Computed properties of BaCaHfZrO6 (I-4)

BaCaHfZrO6 was modelled from SrCaZr2O6 (I-42m; itself made from SrRuO3 by substitution) by replacing Sr by Ba, then replacing 50% of the Zr by Hf in an ordered pattern.

Method
Structure relaxed by r2SCAN in the program VASP. Also run on that structure: the hybrid PBE0@PBE (GPAW).

Computing times, on virtual CPUs of a shared Intel Xeon server
Method | k-points | One run
r2SCAN (VASP) | 6×6×6 | not given
r2SCAN (GPAW) | 6×6×6 | 22 min on 8 CPUs
mBJ (VASP) | 6×6×6 | not given
PBE0@PBE (GPAW) | 4×4×4 | 5.6 min on 8 CPUs
One run is the wall time to compute the 10-atom cell from scratch, at fixed geometry with those k-points, plus any analysis of its bands, orbitals and charges, which differs between methods.

A machine-learned potential finds that this structure, once disturbed, distorts and gains at least 6 meV per atom.

Properties
Property | Method and value
Band gap (eV) | r2SCAN gives 4.42, PBE0@PBE gives 6.42
Formation energy (eV/atom) | r2SCAN gives −3.650
Volume per atom (Å³) | r2SCAN gives 13.81
Harmonic-mean electron mass (m_e) | r2SCAN gives 0.913

In r2SCAN the gap is nearly direct; the valence edge is mainly O p; the conduction edge is mainly Zr d and Hf d. mBJ in the program VASP disagrees on the harmonic-mean electron mass, giving 1.320 m_e.

Stability
At 0 K, the machine-learned potential MACE-MPA-0 finds it unstable, with imaginary vibration at the zone centre (down to 107i cm⁻¹).

Structure
The crystal is tetragonal (I-4). Its primitive cell in JSON:
{"lattice_angstrom": [[-2.8762, 2.8762, 4.1721], [2.8762, -2.8762, 4.1721], [2.8762, 2.8762, -4.1721]], "species": ["O", "O", "O", "O", "O", "O", "Ca", "Ba", "Hf", "Zr"], "fractional": [[0.0332, 0.0364, 0.6111], [0.5779, 0.9668, 0.0032], [0.9636, 0.5747, 0.9968], [0.4253, 0.4221, 0.3889], [0.9986, 0.4986, 0.5], [0.5014, 0.0014, 0.5], [0.0, 0.0, 0.0], [0.5, 0.5, 0.0], [0.75, 0.25, 0.5], [0.25, 0.75, 0.5]]}